Magnetic moments of Cs2RbMn2F7 (I4/mmm)

The starting structure is that of RbK2Mn2F7 (I4/mmm), with K replaced by Cs.

Method
VASP relaxed the atoms and the lattice in PBE+U, with PBE PAW potentials (F, Mn_pv, Rb_sv, Cs_sv), a 520 eV cutoff, Gaussian smearing of 0.05 eV, U = 3.9 eV on Mn d and 4×4×4 k-points along the computed cell's own vectors. r2SCAN was run once at that geometry, with no U, from the same starting spins. The spins are collinear and spin–orbit coupling is left out, so no moment has an orbital part. An atom's moment is the part within a sphere round it, so the atoms' moments needn't add up to the cell's. In a test, such moments on V to Ni lay typically 0.2 to 0.4 μB from measured ordered moments. In a test, a search of spin orders like the one below ended with antiparallel spins for three in four known antiferromagnets, and with parallel ones for seven in eight ferromagnets.

Computing times, on virtual CPUs of a shared Intel Xeon server
Method | k-points | Work | Runs | Total CPU time
PBE+U (VASP) | 4×4×4 | 1 cell of 24 atoms, relaxed | 9 | 6.3 h
r2SCAN (VASP) | 4×4×4 | 1 cell of 24 atoms, fixed geometry | 1 | 2.7 h
A total includes any relaxation, mostly from another method's geometry, and further runs for band edges, spin states, other properties or references, whose cells and meshes can differ.

The PBE+U formation energy is against the pure elements, each relaxed by the same method but with no U on Mn. It includes the fitted corrections of Wang et al. (2021) that the Materials Project uses: −0.462 eV for each F and −1.668 eV for each Mn. In a test on known compounds, such values lay typically 0.05 eV per atom from measured enthalpies, and over 0.18 in one case of ten. It doesn't show whether the crystal is stable against other compounds.

Structure
The crystal is tetragonal (I4/mmm). Its 24-atom cell in fractional coordinates:
a, b, c = 6.168, 6.168, 12.168 Å; α, β, γ = 75.32°, 90°, 90°
F 0.75 0.84 0.8201
F 0.25 0.84 0.8201
F 0.5 0.3182 0.3635
F 0.5 0.6818 0.6365
F 0 0 0
F 0.75 0.16 0.1799
F 0.25 0.16 0.1799
F 0.25 0.34 0.8201
F 0.75 0.34 0.8201
F 0 0.8182 0.3635
F 0 0.1818 0.6365
F 0.5 0.5 0
F 0.25 0.66 0.1799
F 0.75 0.66 0.1799
Mn 0.5 0.591 0.818
Mn 0.5 0.409 0.182
Mn 0 0.091 0.818
Mn 0 0.909 0.182
Rb 0.5 0 0
Rb 0 0.5 0
Cs 0.5 0.1847 0.6305
Cs 0.5 0.8153 0.3695
Cs 0 0.6847 0.6305
Cs 0 0.3153 0.3695

Spin moments in μB, in the same order of atoms:
PBE+U: 0.00 0.00 −0.02 0.02 0.00 0.00 0.00 0.00 0.00 0.02 −0.02 0.00 0.00 0.00 4.66 −4.66 −4.66 4.66 0.00 0.00 0.00 0.00 0.00 0.00
r2SCAN: 0.00 0.00 −0.03 0.03 0.00 0.00 0.00 0.00 0.00 0.03 −0.03 0.00 0.00 0.00 4.60 −4.60 −4.60 4.60 0.00 0.00 0.00 0.00 0.00 0.00

Results
Net spin moment of the 24-atom cell: PBE+U gives 0.00 μB, r2SCAN gives 0.00 μB
Formation energy: PBE+U gives −3.008 eV/atom
Volume: PBE+U gives 18.66 Å³ per atom

In PBE+U the state given has antiparallel spins that cancel, and a gap at the computed k-points. Its spins started with sizes of 5 μB on Mn. The cell was doubled to hold this order. The crystal was first relaxed from a start with parallel spins, and two other patterns of signs were then tried at that geometry. The lower lay 14 meV per atom of Mn below the first state, so it was relaxed in its turn and is the one given. The first had parallel spins, with a net moment of 20.00 μB for this cell. An order that wasn't tried may lie lower. The relaxation kept the symmetry of the atoms and their starting spins. Any distortions of under 0.02 Å were then averaged out.